Relaxed structures: H2ZnO2

Biaxial strain was applied to a sheet of H2ZnO2 in its plane. Positive strain is tensile. Only the atoms relaxed in the strained cells.

A sheet of H2ZnO2, relaxed in PBEsol (GPAW):
5
Lattice="-1.5891 2.7525 0 -1.5891 -2.7525 0 0 0 17.0249" pbc="T T F"
H -1.589 0.917 6.521
O -1.589 0.917 7.492
Zn 0 0 8.512
O -1.589 -0.917 9.533
H -1.589 -0.917 10.503

A sheet of H2ZnO2, relaxed in PBE+D3 (SIESTA):
5
Lattice="-1.6081 2.7853 0 -1.6081 -2.7853 0 0 0 17.0249" pbc="T T F"
H -1.608 0.928 6.501
O -1.608 0.928 7.478
Zn 0 0 8.512
O -1.608 -0.928 9.547
H -1.608 -0.928 10.524

A sheet of H2ZnO2, +0.5% biaxial strain in its plane, relaxed in PBEsol (GPAW):
5
Lattice="-1.5968 2.7657 0 -1.5968 -2.7657 0 0 0 17.0249" pbc="T T F"
H -1.597 0.922 6.527
O -1.597 0.922 7.498
Zn 0 0 8.512
O -1.597 -0.922 9.527
H -1.597 -0.922 10.498

A sheet of H2ZnO2, +0.5% biaxial strain in its plane, relaxed in r2SCAN (our DFT code):
5
Lattice="-1.5954 2.7634 0 -1.5954 -2.7634 0 0 0 17.0249" pbc="T T F"
H -1.595 0.921 6.532
O -1.595 0.921 7.491
Zn 0 0 8.512
O -1.595 -0.921 9.534
H -1.595 -0.921 10.493

A sheet of H2ZnO2, +0.5% biaxial strain in its plane, relaxed in PBE+D3 (SIESTA):
5
Lattice="-1.6162 2.7994 0 -1.6162 -2.7994 0 0 0 17.0249" pbc="T T F"
H -1.616 0.933 6.506
O -1.616 0.933 7.484
Zn 0 0 8.512
O -1.616 -0.933 9.541
H -1.616 -0.933 10.519

A sheet of H2ZnO2, +1% biaxial strain in its plane, relaxed in PBEsol (GPAW):
5
Lattice="-1.6047 2.7794 0 -1.6047 -2.7794 0 0 0 17.0249" pbc="T T F"
H -1.605 0.926 6.533
O -1.605 0.926 7.503
Zn 0 0 8.512
O -1.605 -0.926 9.521
H -1.605 -0.926 10.492

A sheet of H2ZnO2, +1% biaxial strain in its plane, relaxed in r2SCAN (our DFT code):
5
Lattice="-1.6034 2.7771 0 -1.6034 -2.7771 0 0 0 17.0249" pbc="T T F"
H -1.603 0.926 6.538
O -1.603 0.926 7.496
Zn 0 0 8.512
O -1.603 -0.926 9.529
H -1.603 -0.926 10.487

A sheet of H2ZnO2, +1% biaxial strain in its plane, relaxed in PBE+D3 (SIESTA):
5
Lattice="-1.6243 2.8133 0 -1.6243 -2.8133 0 0 0 17.0249" pbc="T T F"
H -1.624 0.938 6.511
O -1.624 0.938 7.489
Zn 0 0 8.512
O -1.624 -0.938 9.536
H -1.624 -0.938 10.514

A sheet of H2ZnO2, +2% biaxial strain in its plane, relaxed in PBEsol (GPAW):
5
Lattice="-1.6206 2.8069 0 -1.6206 -2.8069 0 0 0 17.0249" pbc="T T F"
H -1.621 0.936 6.544
O -1.621 0.936 7.515
Zn 0 0 8.512
O -1.621 -0.936 9.51
H -1.621 -0.936 10.481

A sheet of H2ZnO2, +2% biaxial strain in its plane, relaxed in r2SCAN (our DFT code):
5
Lattice="-1.6192 2.8046 0 -1.6192 -2.8046 0 0 0 17.0249" pbc="T T F"
H -1.619 0.935 6.548
O -1.619 0.935 7.507
Zn 0 0 8.512
O -1.619 -0.935 9.518
H -1.619 -0.935 10.477

A sheet of H2ZnO2, +2% biaxial strain in its plane, relaxed in PBE+D3 (SIESTA):
5
Lattice="-1.6404 2.8412 0 -1.6404 -2.8412 0 0 0 17.0249" pbc="T T F"
H -1.64 0.947 6.52
O -1.64 0.947 7.499
Zn 0 0 8.512
O -1.64 -0.947 9.526
H -1.64 -0.947 10.504
